Relaxed structures: ZnSbP

Superlattices of ZnSbP and CdSbP were built with (10-10) interfaces. Each has n planes of Zn and then n of Cd, and n was varied. Indices refer to the conventional cell of the ordered crystal (R3m). Each stands free: its atoms and lattice relaxed, so the two kinds of layer share one in-plane lattice. The two pure crystals are given unstrained, in the same structure.

ZnSbP (R3m), relaxed in AM05 (VASP):
{"group": "R3m", "cell": {"a": 3.669, "c": 15.294}, "sites": [["P", "3a", 0, 0, 0.5843], ["Sb", "3a", 0, 0, 0.8013], ["Zn", "3a", 0, 0, 0.0038]]}

ZnSbP (R3m), relaxed in r2SCAN (VASP):
{"group": "R3m", "cell": {"a": 3.706, "c": 15.441}, "sites": [["P", "3a", 0, 0, 0.5826], ["Sb", "3a", 0, 0, 0.8021], ["Zn", "3a", 0, 0, 0.0046]]}

ZnSbP (R3m), relaxed in HSE06 (our DFT code):
{"group": "R3m", "cell": {"a": 3.686, "c": 15.668}, "sites": [["P", "3a", 0, 0, 0.5796], ["Sb", "3a", 0, 0, 0.8043], ["Zn", "3a", 0, 0, 0.0055]]}

ZnSbP (R3m), relaxed in LDA (SIESTA):
{"group": "R3m", "cell": {"a": 3.689, "c": 15.149}, "sites": [["P", "3a", 0, 0, 0.4399], ["Sb", "3a", 0, 0, 0.2282], ["Zn", "3a", 0, 0, 0.0236]]}

ZnCdSb2P2 (Pm), 1 + 1 superlattice, relaxed in AM05 (VASP):
{"group": "Pm", "cell": {"a": 5.769, "b": 3.696, "c": 6.414, "beta": 111.32}, "sites": [["Cd", "1a", 0.9782, 0, 0.5011], ["P", "1a", 0.6921, 0, 0.0588], ["P", "1b", 0.6559, 0.5, 0.5622], ["Sb", "1a", 0.3594, 0, 0.2829], ["Sb", "1b", 0.3673, 0.5, 0.8071], ["Zn", "1b", 0.9591, 0.5, 0.9856]]}

ZnCdSb2P2 (Pm), 1 + 1 superlattice, relaxed in r2SCAN (VASP):
{"group": "Pm", "cell": {"a": 5.801, "b": 3.743, "c": 6.54, "beta": 111.44}, "sites": [["Cd", "1a", 0.9802, 0, 0.4995], ["P", "1a", 0.6875, 0, 0.0557], ["P", "1b", 0.6507, 0.5, 0.5597], ["Sb", "1a", 0.3613, 0, 0.2857], ["Sb", "1b", 0.3683, 0.5, 0.806], ["Zn", "1b", 0.9639, 0.5, 0.9912]]}

ZnCdSb2P2 (Pm), 1 + 1 superlattice, relaxed in HSE06 (our DFT code):
{"group": "Pm", "cell": {"a": 5.864, "b": 3.718, "c": 6.487, "beta": 111.21}, "sites": [["Cd", "1a", 0.9796, 0, 0.5009], ["P", "1a", 0.681, 0, 0.0571], ["P", "1b", 0.6483, 0.5, 0.5573], ["Sb", "1a", 0.3629, 0, 0.286], ["Sb", "1b", 0.3752, 0.5, 0.8059], ["Zn", "1b", 0.965, 0.5, 0.9905]]}

ZnCdSb2P2 (Pm), 1 + 1 superlattice, relaxed in LDA (SIESTA):
{"group": "Pm", "cell": {"a": 5.691, "b": 3.717, "c": 6.453, "beta": 111.93}, "sites": [["Cd", "1a", 0.9754, 0, 0.5021], ["P", "1a", 0.7012, 0, 0.0612], ["P", "1b", 0.6612, 0.5, 0.5643], ["Sb", "1a", 0.3514, 0, 0.2808], ["Sb", "1b", 0.3624, 0.5, 0.8067], ["Zn", "1b", 0.9605, 0.5, 0.9827]]}

ZnCdSb2P2 (Pm), 2 + 2 superlattice, unstable to distortion according to a learned potential, relaxed in PBEsol (our DFT code):
{"group": "Pm", "cell": {"a": 6.91, "b": 3.662, "c": 10.258, "beta": 98.83}, "sites": [["Cd", "1a", 0.4778, 0, 0.5004], ["Cd", "1b", 0.2323, 0.5, 0.7386], ["P", "1a", 0.1049, 0, 0.5428], ["P", "1a", 0.6334, 0, 0.07], ["P", "1b", 0.3609, 0.5, 0.2981], ["P", "1b", 0.8853, 0.5, 0.8245], ["Sb", "1a", 0.0748, 0, 0.2682], ["Sb", "1a", 0.5934, 0, 0.7951], ["Sb", "1b", 0.3297, 0.5, 0.0368], ["Sb", "1b", 0.8255, 0.5, 0.5109], ["Zn", "1a", 0.9744, 0, 0.9907], ["Zn", "1b", 0.7174, 0.5, 0.2382]]}

ZnCdSb2P2 (Pm), 2 + 2 superlattice, unstable to distortion according to a learned potential, relaxed in LDA (SIESTA):
{"group": "Pm", "cell": {"a": 6.834, "b": 3.706, "c": 10.124, "beta": 98.62}, "sites": [["Cd", "1a", 0.4754, 0, 0.4945], ["Cd", "1b", 0.2442, 0.5, 0.7338], ["P", "1a", 0.106, 0, 0.5475], ["P", "1a", 0.6391, 0, 0.071], ["P", "1b", 0.3599, 0.5, 0.3007], ["P", "1b", 0.8915, 0.5, 0.8204], ["Sb", "1a", 0.0625, 0, 0.271], ["Sb", "1a", 0.5934, 0, 0.7935], ["Sb", "1b", 0.322, 0.5, 0.0341], ["Sb", "1b", 0.8199, 0.5, 0.5205], ["Zn", "1a", 0.9805, 0, 0.9888], ["Zn", "1b", 0.7153, 0.5, 0.2386]]}

CdSbP (R3m), relaxed in AM05 (VASP):
{"group": "R3m", "cell": {"a": 3.753, "c": 16.786}, "sites": [["Cd", "3a", 0, 0, 0.0107], ["P", "3a", 0, 0, 0.57], ["Sb", "3a", 0, 0, 0.8087]]}

CdSbP (R3m), relaxed in r2SCAN (VASP):
{"group": "R3m", "cell": {"a": 3.807, "c": 16.924}, "sites": [["Cd", "3a", 0, 0, 0.0153], ["P", "3a", 0, 0, 0.4586], ["Sb", "3a", 0, 0, 0.2178]]}

CdSbP (R3m), relaxed in HSE06 (our DFT code):
{"group": "R3m", "cell": {"a": 3.78, "c": 17.174}, "sites": [["Cd", "3a", 0, 0, 0.0114], ["P", "3a", 0, 0, 0.5671], ["Sb", "3a", 0, 0, 0.8108]]}

CdSbP (R3m), relaxed in LDA (SIESTA):
{"group": "R3m", "cell": {"a": 3.754, "c": 16.516}, "sites": [["Cd", "3a", 0, 0, 0.0104], ["P", "3a", 0, 0, 0.5721], ["Sb", "3a", 0, 0, 0.8068]]}
